Computed properties of K3AgH4 (Imm2)

K3AgH4 was built from Cs3CuH4 (Imm2) by replacing Cu by Ag, then replacing Cs by K.

The geometry is from r2SCAN (VASP, 520 eV cutoff) under symmetry constraints. Values from the hybrid HSE06 (VASP), PBEsol (GPAW) and the machine-learned potential PET-OMat-S follow a separate relaxation.

Computing times, on virtual CPUs of a shared AMD EPYC server
Method | k-points | One run
r2SCAN (VASP) | 5×5×5 | not given
r2SCAN (GPAW) | 5×5×5 | 5.4 min on 2 CPUs
PBEsol (GPAW) | 5×5×5 | 2.5 min on 2 CPUs
HSE06 (VASP) | 3×3×3 | not given
N12-SX (VASP) | 3×3×3 | not given
PET-OMat-S | n/a | under 1 s on 1 CPU
One run is the wall time to compute the 8-atom cell from scratch, at fixed geometry with those k-points, plus any analysis of its bands, orbitals and charges, which differs between methods. Semilocal runs correct the energies, forces and stresses of HSE06 (VASP) and N12-SX (VASP) for a coarse k-mesh, and a single run's time leaves them out.

A machine-learned potential finds that this structure, once disturbed, distorts and gains at least 47 meV per atom. The HSE06 k-mesh is coarse, which can put its gap about 0.05 eV off.

The crystal is orthorhombic, Imm2 (No. 44), with a = 5.985 Å, b = 8.432 Å, c = 6.166 Å. Its sites are H 4c (0.263, 0, 0.705), 4d (0, 0.312, 0.892); Ag 2b (0, 1/2, 0.020); K 2a (0, 0, 0.017), 4d (0, 0.241, 0.481). Ag has 4 H at 1.77 to 1.82 Å.

At 0 K, PBEsol finds it unstable, with imaginary vibration at the zone centre (down to 150i cm⁻¹).

Property | r2SCAN | HSE06 | PBEsol | PET-OMat-S
Band gap (eV) | 2.57 | 3.04 | 2.16 | n/a
Formation energy (eV/atom) | −0.155 | −0.099 | −0.130 | −0.107
Volume per atom (Å³) | 19.45 | 20.18 | 18.95 | 20.52
Harmonic-mean electron mass (m_e) | 0.704 | 0.701 | 0.687 | n/a
Highest TO phonon at Γ (cm⁻¹) | n/a | n/a | 1434 | 1347

In r2SCAN the gap is nearly direct; the valence edge is mainly Ag d and H s. HLE16 in the program VASP disagrees on the harmonic-mean electron mass, giving 0.905 m_e.